Relaxed structures: LiGaTe2

In LiGaTe2, a fraction x of the Li atoms was replaced by Na. Every composition used one cell of 8 atoms with 2 of these sites, and the atoms and the lattice relaxed.

LiGaTe2 (I-42d), relaxed in LDA (SIESTA):
{"group": "I-42d", "cell": {"a": 6.249, "c": 11.759}, "sites": [["Ga", "4a", 0, 0, 0], ["Li", "4b", 0, 0, 0.5], ["Te", "8d", 0.2401, 0.75, 0.125]]}

NaLiGa2Te4 (I-4), relaxed in PBE (VASP):
{"group": "I-4", "cell": {"a": 6.776, "c": 11.609}, "sites": [["Ga", "2a", 0, 0, 0], ["Ga", "2c", 0, 0.5, 0.25], ["Li", "2d", 0, 0.5, 0.75], ["Na", "2b", 0, 0, 0.5], ["Te", "8g", 0.2141, 0.7622, 0.132]]}

NaLiGa2Te4 (I-4), relaxed in r2SCAN (GPAW):
{"group": "I-4", "cell": {"a": 6.771, "c": 11.249}, "sites": [["Ga", "2a", 0, 0, 0], ["Ga", "2c", 0, 0.5, 0.25], ["Li", "2d", 0, 0.5, 0.75], ["Na", "2b", 0, 0, 0.5], ["Te", "8g", 0.2106, 0.7608, 0.1314]]}

NaLiGa2Te4 (I-4), relaxed in LDA (SIESTA):
{"group": "I-4", "cell": {"a": 6.649, "c": 11.216}, "sites": [["Ga", "2a", 0, 0, 0], ["Ga", "2c", 0, 0.5, 0.25], ["Li", "2d", 0, 0.5, 0.75], ["Na", "2b", 0, 0, 0.5], ["Te", "8g", 0.2182, 0.7615, 0.1318]]}

NaGaTe2 (I-42d), relaxed in LDA (SIESTA):
{"group": "I-42d", "cell": {"a": 7.077, "c": 10.283}, "sites": [["Ga", "4a", 0, 0, 0], ["Na", "4b", 0, 0, 0.5], ["Te", "8d", 0.2012, 0.75, 0.125]]}
